Relaxed structures: Bi2InSbTe6

In a sheet of Bi2InSbTe6, every In atom was replaced by Sc or Ga. Each began in the structure of Bi2InSbTe6, and the atoms and the in-plane lattice relaxed within its symmetry.

A sheet of Bi2InSbTe6, relaxed in MS2 (VASP):
10
Lattice="0 -7.4371 0 4.295 0 0 0 0 20.4742" pbc="T T F"
Te 2.148 -6.307 6.537
Te 0 -2.366 6.616
Bi 0 -4.974 8.262
Sb 2.148 -1.215 8.289
Te 0 -7.379 10.296
Te 2.148 -3.779 10.26
In 2.148 -6.189 12.209
Bi 0 -2.485 12.298
Te 0 -5.063 13.804
Te 2.148 -1.148 13.916

A sheet of Bi2ScSbTe6, relaxed in r2SCAN (VASP):
10
Lattice="0 -7.545 0 4.3047 0 0 0 0 20.4308" pbc="T T F"
Te 2.152 -6.371 6.507
Te 0 -2.471 6.533
Sb 2.152 -1.231 8.123
Bi 0 -5.072 8.321
Te 0 -7.475 10.328
Te 2.152 -3.86 10.298
Sc 2.152 -6.248 12.095
Bi 0 -2.528 12.438
Te 0 -5.18 13.771
Te 2.152 -1.062 13.928

A sheet of Bi2ScSbTe6, relaxed in MS2 (VASP):
10
Lattice="0 -7.4431 0 4.2612 0 0 0 0 20.4308" pbc="T T F"
Te 2.131 -6.276 6.527
Te 0 -2.428 6.557
Sb 2.131 -1.215 8.164
Bi 0 -4.99 8.33
Te 0 -7.403 10.309
Te 2.131 -3.778 10.297
Sc 2.131 -6.18 12.068
Bi 0 -2.498 12.414
Te 0 -5.128 13.758
Te 2.131 -1.043 13.917

A sheet of Bi2GaSbTe6, unstable to distortion according to a learned potential, relaxed in r2SCAN (VASP):
10
Lattice="0 -7.5345 0 4.238 0 0 0 0 20.3562" pbc="T T F"
Te 2.119 -6.256 6.331
Te 0 -2.295 6.57
Bi 0 -5.003 8.035
Sb 2.119 -1.201 8.323
Te 2.119 -3.637 10.078
Te 0 -7.325 10.415
Bi 0 -2.567 12.168
Ga 2.119 -6.622 12.443
Te 0 -5.254 13.633
Te 2.119 -1.277 13.972

A sheet of Bi2GaSbTe6, held on the lattice of Bi2InSbTe6, relaxed in r2SCAN (VASP):
10
Lattice="0 -7.5354 0 4.3484 0 0 0 0 20.4742" pbc="T T F"
Te 0 -2.76 6.354
Te 2.174 -6.597 6.504
Bi 0 -5.154 8.137
Sb 2.174 -1.446 8.151
Te 0 -0.241 9.941
Te 2.174 -4.248 10.567
Bi 0 -2.286 12.137
Ga 2.174 -5.686 12.875
Te 2.174 -0.717 13.632
Te 0 -4.775 14.19

A sheet of Bi2GaSbTe6, held on the lattice of Bi2InSbTe6, relaxed in MS2 (VASP):
10
Lattice="0 -7.4334 0 4.2943 0 0 0 0 20.4742" pbc="T T F"
Te 0 -2.663 6.42
Te 2.147 -6.553 6.53
Bi 0 -5.098 8.141
Sb 2.147 -1.44 8.243
Te 0 -0.175 9.998
Te 2.147 -4.163 10.508
Bi 0 -2.283 12.112
Ga 2.147 -5.623 12.794
Te 2.147 -0.719 13.608
Te 0 -4.735 14.133
